Relaxed structures: La5Y3S8

The amount of P in La5Y3S8 was varied, by putting it in place of one S atom (next to 3 La and 3 Y) in cells of 32 and 16 atoms. In each cell the atoms and the lattice relaxed.

La5Y3S8 (R-3m), relaxed in r2SCAN+rVV10:
{"group": "R-3m", "cell": {"a": 8.066, "c": 20.096}, "sites": [["La", "3a", 0, 0, 0], ["La", "3b", 0, 0, 0.5], ["La", "9d", 0, 0.5, 0.5], ["S", "6c", 0, 0, 0.2574], ["S", "18h", 0.0103, 0.5051, 0.2553], ["Y", "9e", 0, 0.5, 0]]}

P substituting for S (next to 3 La and 3 Y) in La5Y3S8 (R-3m), 6.25% P, relaxed in r2SCAN:
{"group": "R3m", "cell": {"a": 8.106, "c": 40.383}, "sites": [["La", "3a", 0, 0, 0.2502], ["La", "3a", 0, 0, 0.4999], ["La", "3a", 0, 0, 0.7502], ["La", "3a", 0, 0, 0.9999], ["La", "9b", 0.0005, 0.5003, 0.7504], ["La", "9b", 0.1669, 0.3338, 0.5836], ["P", "3a", 0, 0, 0.1273], ["S", "3a", 0, 0, 0.371], ["S", "3a", 0, 0, 0.6285], ["S", "3a", 0, 0, 0.8714], ["S", "9b", 0.0084, 0.5042, 0.8729], ["S", "9b", 0.0101, 0.5051, 0.3724], ["S", "9b", 0.1716, 0.3432, 0.9609], ["S", "9b", 0.1718, 0.3436, 0.461], ["Y", "9b", 0.1669, 0.3337, 0.333], ["Y", "9b", 0.1696, 0.3393, 0.8329]]}

P substituting for S (next to 3 La and 3 Y) in La5Y3S8 (R-3m), 6.25% P, relaxed in PBEsol:
{"group": "R3m", "cell": {"a": 7.993, "c": 39.843}, "sites": [["La", "3a", 0, 0, 0], ["La", "3a", 0, 0, 0.2499], ["La", "3a", 0, 0, 0.5], ["La", "3a", 0, 0, 0.7499], ["La", "9b", 0.0001, 0.5001, 0.7498], ["La", "9b", 0.0003, 0.5002, 0.2498], ["P", "3a", 0, 0, 0.8728], ["S", "3a", 0, 0, 0.1283], ["S", "3a", 0, 0, 0.3718], ["S", "3a", 0, 0, 0.6289], ["S", "9b", 0.009, 0.5045, 0.3726], ["S", "9b", 0.0095, 0.5047, 0.8725], ["S", "9b", 0.1707, 0.3414, 0.4603], ["S", "9b", 0.1714, 0.3427, 0.9607], ["Y", "9b", 0.0007, 0.5003, 0.0002], ["Y", "9b", 0.0045, 0.5022, 0.5002]]}

P substituting for S (next to 3 La and 3 Y) in La5Y3S8 (R-3m), 6.25% P, relaxed in r2SCAN+rVV10:
{"group": "R3m", "cell": {"a": 8.075, "c": 40.259}, "sites": [["La", "3a", 0, 0, 0.0001], ["La", "3a", 0, 0, 0.2498], ["La", "3a", 0, 0, 0.5001], ["La", "3a", 0, 0, 0.7499], ["La", "9b", 0.0005, 0.5003, 0.7497], ["La", "9b", 0.1667, 0.3334, 0.583], ["P", "3a", 0, 0, 0.8727], ["S", "3a", 0, 0, 0.1286], ["S", "3a", 0, 0, 0.3715], ["S", "3a", 0, 0, 0.629], ["S", "9b", 0.0098, 0.5049, 0.3724], ["S", "9b", 0.0103, 0.5051, 0.8724], ["S", "9b", 0.1709, 0.3417, 0.4604], ["S", "9b", 0.1717, 0.3434, 0.9609], ["Y", "9b", 0.0004, 0.5002, 0.0003], ["Y", "9b", 0.0056, 0.5028, 0.5004]]}

P substituting for S (next to 3 La and 3 Y) in La5Y3S8 (R-3m), 6.25% P, relaxed in HSE06:
{"group": "R3m", "cell": {"a": 8.104, "c": 39.858}, "sites": [["La", "3a", 0, 0, 0.0001], ["La", "3a", 0, 0, 0.2499], ["La", "3a", 0, 0, 0.5], ["La", "3a", 0, 0, 0.7497], ["La", "9b", 0.167, 0.334, 0.0828], ["La", "9b", 0.1675, 0.3351, 0.583], ["P", "3a", 0, 0, 0.8728], ["S", "3a", 0, 0, 0.1285], ["S", "3a", 0, 0, 0.3714], ["S", "3a", 0, 0, 0.6289], ["S", "9b", 0.0095, 0.5047, 0.3725], ["S", "9b", 0.0107, 0.5053, 0.8723], ["S", "9b", 0.1708, 0.3415, 0.4603], ["S", "9b", 0.1721, 0.3442, 0.9609], ["Y", "9b", 0.0003, 0.5001, 0.0007], ["Y", "9b", 0.0077, 0.5039, 0.5004]]}

P substituting for S (next to 3 La and 3 Y) in La5Y3S8 (R-3m), 12.5% P, relaxed in r2SCAN:
{"group": "R3m", "cell": {"a": 8.146, "c": 20.145}, "sites": [["La", "3a", 0, 0, 0.5009], ["La", "3a", 0, 0, 0], ["La", "9b", 0.1676, 0.3352, 0.8349], ["P", "3a", 0, 0, 0.2546], ["S", "3a", 0, 0, 0.7419], ["S", "9b", 0.0102, 0.5051, 0.2555], ["S", "9b", 0.1715, 0.343, 0.0791], ["Y", "9b", 0.0078, 0.5039, 0.9981]]}

P substituting for S (next to 3 La and 3 Y) in La5Y3S8 (R-3m), 12.5% P, relaxed in PBEsol:
{"group": "R3m", "cell": {"a": 8.04, "c": 19.834}, "sites": [["La", "3a", 0, 0, 0.0001], ["La", "3a", 0, 0, 0.5006], ["La", "9b", 0.1668, 0.3336, 0.8342], ["P", "3a", 0, 0, 0.2543], ["S", "3a", 0, 0, 0.7423], ["S", "9b", 0.0095, 0.5048, 0.2551], ["S", "9b", 0.1711, 0.3422, 0.0793], ["Y", "9b", 0.0057, 0.5029, 0.999]]}

P substituting for S (next to 3 La and 3 Y) in La5Y3S8 (R-3m), 12.5% P, relaxed in r2SCAN+rVV10:
{"group": "R3m", "cell": {"a": 8.117, "c": 20.074}, "sites": [["La", "3a", 0, 0, 0.5009], ["La", "3a", 0, 0, 0.9999], ["La", "9b", 0.1672, 0.3345, 0.8347], ["P", "3a", 0, 0, 0.2546], ["S", "3a", 0, 0, 0.7419], ["S", "9b", 0.0103, 0.5051, 0.2555], ["S", "9b", 0.1715, 0.3429, 0.0791], ["Y", "9b", 0.0071, 0.5035, 0.9983]]}
